Relaxed structures: GdPdBi

Films of GdPdBi with (110) faces were cut to different thicknesses. Each has the bulk's composition, and bare surfaces. The in-plane lattice was held at the bulk's, and all atoms relaxed.

GdPdBi (F-43m), spin-polarized, relaxed in r2SCAN:
{"group": "F-43m", "cell": {"a": 6.729}, "sites": [["Bi", "4b", 0, 0, 0.5], ["Gd", "4a", 0, 0, 0], ["Pd", "4c", 0.25, 0.25, 0.25]]}

The (110) surface of GdPdBi (F-43m), 4.7 Å film, spin-polarized, relaxed in PBEsol:
6
Lattice="6.6646 0 0 0 4.7126 0 0 0 15.3565" pbc="T T F"
Bi 6.664 2.356 6.371
Pd 5.006 0 6.672
Gd 3.326 2.356 6.651
Gd 6.658 0 8.705
Pd 1.673 2.356 8.684
Bi 3.332 0 8.985

The (110) surface of GdPdBi (F-43m), 4.7 Å film, spin-polarized, relaxed in r2SCAN:
6
Lattice="6.729 0 0 0 4.7581 0 0 0 15.3565" pbc="T T F"
Bi 0.013 2.379 6.338
Pd 5.036 0 6.649
Gd 3.362 2.379 6.692
Gd 6.726 0 8.665
Pd 1.672 2.379 8.708
Bi 3.378 0 9.019

The (110) surface of GdPdBi (F-43m), 11.8 Å film, spin-polarized, relaxed in PBEsol:
15
Lattice="6.6646 0 0 0 4.7126 0 0 0 22.4261" pbc="T T F"
Bi 0.046 2.356 6.347
Gd 3.357 2.356 6.567
Pd 5.016 0 6.671
Gd 6.635 0 8.831
Pd 1.678 2.356 8.831
Bi 3.285 0 8.867
Pd 4.968 0 11.213
Gd 3.323 2.356 11.213
Bi 6.661 2.356 11.213
Bi 3.285 0 13.559
Gd 6.635 0 13.595
Pd 1.678 2.356 13.595
Pd 5.016 0 15.755
Gd 3.357 2.356 15.859
Bi 0.046 2.356 16.079

The (110) surface of GdPdBi (F-43m), 11.8 Å film, spin-polarized, relaxed in r2SCAN:
15
Lattice="6.729 0 0 0 4.7581 0 0 0 22.4261" pbc="T T F"
Bi 0.048 2.379 6.292
Gd 3.396 2.379 6.544
Pd 5.049 0 6.637
Bi 3.315 0 8.845
Gd 6.7 0 8.803
Pd 1.701 2.379 8.814
Pd 5.012 0 11.213
Gd 3.359 2.379 11.213
Bi 6.724 2.379 11.213
Bi 3.315 0 13.581
Gd 6.7 0 13.623
Pd 1.701 2.379 13.612
Pd 5.049 0 15.79
Gd 3.396 2.379 15.882
Bi 0.048 2.379 16.134
